Crystal record: Zr3FeAl3Si2 (P-62m)

The starting structure is a calculated one from the Alexandria database (agm002328566).

How was it computed?
The geometry is from r2SCAN (our DFT code, 500 eV cutoff) under symmetry constraints. Single-point runs followed with the hybrid HSE06 (our DFT code). Values from PBEsol (our DFT code) and the machine-learned potential PET-OMat-S follow a separate relaxation.

Computing times, on virtual CPUs of a shared AMD EPYC server
Method | k-points | One run
r2SCAN (our DFT code) | 5×5×8 | 28 s on 1 CPU
r2SCAN (VASP) | 5×5×8 | not given
PBEsol (our DFT code) | 5×5×8 | 23 s on 1 CPU
r2SCAN+rVV10 (our DFT code) | 5×5×8 | 18 s on 1 CPU
HSE06 (our DFT code) | 5×5×8 | 58 s on 4 CPUs
HISS (our DFT code) | 5×5×8 | 62 s on 4 CPUs
PET-OMat-S | n/a | under 1 s on 1 CPU
PBEsol+DMFT (w2dynamics) | 8×6×6 | not given
One run is the wall time to compute the 9-atom cell from scratch, at fixed geometry with those k-points, plus any analysis of its bands, orbitals and charges, which differs between methods. DMFT's k-points and times are for primitive cells, which can have fewer atoms, and one run covers its bands and all the iterations of its loop.

The properties listed below are for a state with no moment on Fe. HSE06 tends to make a metal's bands too wide and its moments too large, so a GGA is often nearer to measurement. The density of states is a broadened average over interpolated bands, and can be 20% or more from the value at the Fermi level itself.

Where are the atoms?
The crystal is hexagonal (P-62m). Its primitive cell in POSCAR format:
Zr3FeAl3Si2
1.0
6.5964 0 0
-3.2982 5.7127 0
0 0 3.9298
Al Si Fe Zr
3 2 1 3
Direct
0.7643 0 0.5
0.2357 0.2357 0.5
0 0.7643 0.5
0.3333 0.6667 0.5
0.6667 0.3333 0.5
0 0 0
0.3976 0 0
0.6024 0.6024 0
0 0.3976 0

What does the calculation predict?
Formation energy (eV/atom): r2SCAN gives −0.640, PBEsol gives −0.699, PET-OMat-S gives −0.667
Volume per atom (Å³): r2SCAN gives 16.45, PBEsol gives 16.17, PET-OMat-S gives 16.56
Bulk modulus (GPa): PBEsol gives 140, PET-OMat-S gives 128
Density of states at E_F (states/eV per atom): r2SCAN gives 0.60, HSE06 gives 0.44, PBEsol gives 0.69
Shear modulus (GPa): PBEsol gives 86, PET-OMat-S gives 76
Debye temperature from elasticity (K): PBEsol gives 526, PET-OMat-S gives 496

It has no band gap in r2SCAN, and the states at the Fermi level are mainly Zr d and Fe d. It has none in HSE06 or HISS either. Dynamical mean-field theory (PBEsol+DMFT in w2dynamics; U = 6.6 eV and J = 0.82 eV on Fe d) describes the paramagnet at 600 K. Such results depend on U and J. The paramagnet is a Fermi liquid. It has a mass enhancement of 1.1 and no large unscreened d moment.

What is known of its stability?
At 0 K, PBEsol finds no imaginary vibration at the zone centre.